Orthorhombic FeCoPt3Ni3 from first principles

FeCoPt3Ni3 was modelled from MnCoPt3Ni3 (Pmm2; itself made from Ni3Fe by substitution) by replacing Mn by Fe.

The geometry is from PBE (VASP, 500 eV cutoff) under symmetry constraints. Values from the machine-learned potential PET-OMat-S follow a separate relaxation.

Computing times, on virtual CPUs of a shared server
Method | k-points | One run
PBE (VASP) | 10×10×5 | 3.4 min on 16 CPUs
PET-OMat-S | n/a | under 1 s on 1 CPU
One run is the wall time to compute the 8-atom cell from scratch, at fixed geometry with those k-points, plus any analysis of its bands, orbitals and charges, which differs between methods.

The density of states is a broadened average over interpolated bands, and can be 20% or more from the value at the Fermi level itself. Bulk FeCoPt3Ni3 was computed with parallel spins. At its relaxed geometry under PBE, one antiparallel start ends about 20 meV per magnetic atom higher, and no other order was tried.

The crystal is orthorhombic (Pmm2). Its primitive cell in POSCAR format:
FeCoPt3Ni3
1.0
3.7818 0 0
0 3.7792 0
0 0 7.2855
Fe Co Ni Pt
1 1 3 3
Direct
0 0 0.5071
0 0 0.9931
0.5 0.5 0.9945
0.5 0.5 0.5053
0.5 0 0.7503
0.5 0 0.2489
0 0.5 0.2496
0 0.5 0.7511

At 0 K, PET-OMat-S finds no imaginary vibration in a supercell of 32 atoms.

Property | Method and value
Formation energy (eV/atom) | PBE gives −0.116, PET-OMat-S gives −0.124
Spin moment per atom (μB) | PBE gives 1.03
Volume per atom (Å³) | PBE gives 13.02, PET-OMat-S gives 12.93
Bulk modulus (GPa) | PET-OMat-S gives 143
Density of states at E_F (states/eV per atom) | PBE gives 1.20

It has no band gap in PBE, and the states at the Fermi level are mainly Ni d and Co d.